Magnetic moments of K3LuMn2O7 (P63/mmc)

The starting structure is that of K3LuSi2O7 (P63/mmc), with Si replaced by Mn. With the Lu_3 pseudopotential, Lu's bonds to O and F come out up to about 1% shorter than in all-electron runs with the same functional, and volumes up to 4% smaller.

Method
VASP relaxed the atoms and the lattice in PBE+U, with PBE PAW potentials (O, K_sv, Mn_pv, Lu_3), a 520 eV cutoff, Gaussian smearing of 0.05 eV, U = 3.9 eV on Mn d and 5×5×2 k-points along the computed cell's own vectors. r2SCAN was run once at that geometry, with no U, from the same starting spins. The spins are collinear and spin–orbit coupling is left out, so no moment has an orbital part. An atom's moment is the part within a sphere round it, so the atoms' moments needn't add up to the cell's. In a test, such moments on V to Ni lay typically 0.2 to 0.4 μB from measured ordered moments. In a test, a search of spin orders like the one below ended with antiparallel spins for three in four known antiferromagnets, and with parallel ones for seven in eight ferromagnets.

Computing times, on virtual CPUs of a shared Intel Xeon server
Method | k-points | Work | Runs | Total CPU time
PBE+U (VASP) | 5×5×2 | 1 cell of 26 atoms, relaxed | 7 | 8.3 h
r2SCAN (VASP) | 5×5×2 | 1 cell of 26 atoms, fixed geometry | 1 | 95 min
A total includes any relaxation, mostly from another method's geometry, and further runs for band edges, spin states, other properties or references, whose cells and meshes can differ.

In a metal, r2SCAN tends to overstate moments. The PBE+U formation energy is against the pure elements, each relaxed by the same method but with no U on Mn. It includes the fitted corrections of Wang et al. (2021) that the Materials Project uses: −0.687 eV for each O and −1.668 eV for each Mn. In a test on known compounds, such values lay typically 0.05 eV per atom from measured enthalpies, and over 0.18 in one case of ten. It doesn't show whether the crystal is stable against other compounds.

Structure
The crystal is hexagonal, P63/mmc (No. 194), with a = 5.922 Å, c = 15.121 Å. These and the sites are of the conventional cell, and the computed one has 26 atoms.

Element | Site | Position | Spin moment in PBE+U (μB) | Spin moment in r2SCAN (μB)
O | 12k | 0.3378, 0.1689, 0.0895 | −0.07 | 0.02
O | 2d | 2/3, 1/3, 1/4 | −0.12 | −0.05
K | 4f | 1/3, 2/3, 0.0818 | 0.00 | 0.00
K | 2b | 0, 0, 1/4 | 0.00 | 0.00
Mn | 4f | 2/3, 1/3, 0.1289 | 3.13 | 2.80
Lu | 2a | 0, 0, 0 | 0.02 | 0.04

Results
Property | Method and value
Net spin moment of the 26-atom cell | PBE+U gives 12.00 μB, r2SCAN gives 12.00 μB
Formation energy | PBE+U gives −2.211 eV/atom
Volume | PBE+U gives 17.66 Å³ per atom

In PBE+U the state given has parallel spins, and no gap or one of under 0.1 eV. Its spins started with sizes of 5 μB on Mn. The crystal was first relaxed from a start with parallel spins, and two other patterns of signs were then tried at that geometry. The first state is the one given. The nearest other had antiparallel spins that cancel, and lay 30 meV per atom of Mn above it. An order that wasn't tried may lie lower. The relaxation kept the symmetry of the atoms and their starting spins. Any distortions of under 0.02 Å were then averaged out.